Relaxed structures: Pd8Ag

Films of Pd8Ag were cut with (100) or (110) faces. Each has the bulk's composition, and bare surfaces. Indices refer to the conventional cell of the ordered crystal (I4/mmm). On the cubic axes of the simpler crystal in which Pd and Ag aren't told apart, (100) is of the type {110} and (110) is of the type {100}. The in-plane lattice was held at the bulk's, and all atoms relaxed.

The (100) surface of Pd8Ag (I4/mmm), 8.3 Å film, relaxed in r2SCAN (VASP):
18
Lattice="8.3373 0 0 0 3.9401 0 0 0 19.8899" pbc="T T F"
Pd 2.729 0 6.539
Pd 5.609 0 6.539
Pd 0 0 6.611
Ag 4.169 1.97 7.741
Pd 1.373 1.97 7.876
Pd 6.964 1.97 7.876
Pd 2.775 0 9.23
Pd 5.562 0 9.23
Pd 0 0 9.317
Pd 4.169 1.97 10.573
Pd 1.394 1.97 10.659
Pd 6.944 1.97 10.659
Pd 2.796 0 12.014
Pd 5.542 0 12.014
Ag 0 0 12.149
Pd 4.169 1.97 13.279
Pd 1.44 1.97 13.351
Pd 6.897 1.97 13.351

The (100) surface of Pd8Ag (I4/mmm), 8.3 Å film, relaxed in PBEsol (VASP):
18
Lattice="8.2499 0 0 0 3.8996 0 0 0 19.8899" pbc="T T F"
Pd 0 0 6.632
Pd 2.703 0 6.575
Pd 5.547 0 6.575
Ag 4.125 1.95 7.775
Pd 1.36 1.95 7.888
Pd 6.89 1.95 7.888
Pd 2.745 0 9.244
Pd 5.505 0 9.244
Pd 0 0 9.312
Pd 1.38 1.95 10.646
Pd 4.125 1.95 10.578
Pd 6.87 1.95 10.646
Pd 2.765 0 12.002
Pd 5.485 0 12.002
Ag 0 0 12.115
Pd 1.422 1.95 13.315
Pd 4.125 1.95 13.258
Pd 6.828 1.95 13.315

The (110) surface of Pd8Ag (I4/mmm), 11.7 Å film, relaxed in r2SCAN (VASP):
18
Lattice="6.2158 -0.0002 0 -1.2487 3.737 0 0 0 22.7438" pbc="T T F"
Pd 0 0 6.469
Pd 3.715 1.241 6.489
Pd 1.252 2.496 6.489
Pd 1.865 0.623 8.432
Ag -0.624 1.868 8.42
Pd 3.102 3.114 8.432
Pd 0 0 10.398
Pd 3.724 1.244 10.395
Pd 1.243 2.493 10.395
Pd 1.868 0.624 12.349
Pd -0.624 1.868 12.346
Pd 3.099 3.113 12.349
Ag 0 0 14.324
Pd 3.726 1.245 14.312
Pd 1.241 2.492 14.312
Pd 1.877 0.627 16.255
Pd -0.624 1.868 16.275
Pd 3.091 3.11 16.255

The (110) surface of Pd8Ag (I4/mmm), 11.7 Å film, relaxed in PBEsol (VASP):
18
Lattice="6.1507 -0.0006 0 -1.2358 3.6986 0 0 0 22.7438" pbc="T T F"
Pd 0 0 6.527
Pd 3.676 1.228 6.548
Pd 1.239 2.47 6.548
Pd 1.846 0.617 8.464
Ag -0.618 1.849 8.454
Pd 3.069 3.081 8.464
Pd 0 0 10.411
Pd 3.684 1.231 10.406
Pd 1.231 2.467 10.406
Pd 1.849 0.618 12.337
Pd -0.618 1.849 12.333
Pd 3.066 3.08 12.337
Ag 0 0 14.29
Pd 3.686 1.232 14.28
Pd 1.228 2.466 14.28
Pd 1.857 0.62 16.196
Pd -0.618 1.849 16.217
Pd 3.058 3.078 16.196
